Computed properties of Zr2Pt2GeSi (R3m)

The starting structure is that of TiPtGe (F-43m), with Ti replaced by Zr and half of the Ge replaced by Si in one ordered arrangement.

How was it computed?
Structure relaxed by PBE in the program Quantum ESPRESSO. Also run on that structure: the hybrid HSE06@PBE (GPAW). Relaxed separately: the machine-learned potential PET-OMat-S+D3(BJ).

Computing times, on virtual CPUs of a shared server
Method | k-points | One run
PBE (Quantum ESPRESSO) | 7×7×7 | 1.8 min on 8 CPUs
HSE06@PBE (GPAW) | 4×4×4 | not given
PET-OMat-S+D3(BJ) | n/a | under 1 s on 1 CPU
One run is the wall time to compute the 6-atom cell from scratch, at fixed geometry with those k-points, plus any analysis of its bands, orbitals and charges, which differs between methods.

Spin-orbit coupling is left out of the properties listed below, though the crystal holds Pt.

Where are the atoms?
The crystal is trigonal (R3m). Its primitive cell in POSCAR format:
Zr2Pt2GeSi
1.0
2.1801 3.7761 0
-2.1801 3.7761 0
0 -2.5174 7.1218
Si Ge Zr Pt
1 1 2 2
Direct
0.75 0.75 0.2499
0.2502 0.2502 0.7506
0.0002 0.0002 0.0007
0.4998 0.4998 0.4994
0.8732 0.8732 0.6196
0.3766 0.3766 0.1298

What does the calculation predict?
Property | Method and value
Band gap (eV) | PBE gives 1.26, HSE06@PBE gives 1.44
Formation energy (eV/atom) | PBE gives −1.017, PET-OMat-S+D3(BJ) gives −1.008
Volume per atom (Å³) | PBE gives 19.54, PET-OMat-S+D3(BJ) gives 18.97
Bulk modulus (GPa) | PET-OMat-S+D3(BJ) gives 161
Harmonic-mean electron mass (m_e) | PBE gives 1.158
Harmonic-mean hole mass (m_e) | PBE gives 0.43

In PBE the gap is indirect; the valence edge is mainly Zr d; the conduction edge is mainly Zr d and Pt d.

What is known of its stability?
At 0 K, PET-OMat-S+D3(BJ) finds no imaginary vibration in a supercell of 24 atoms.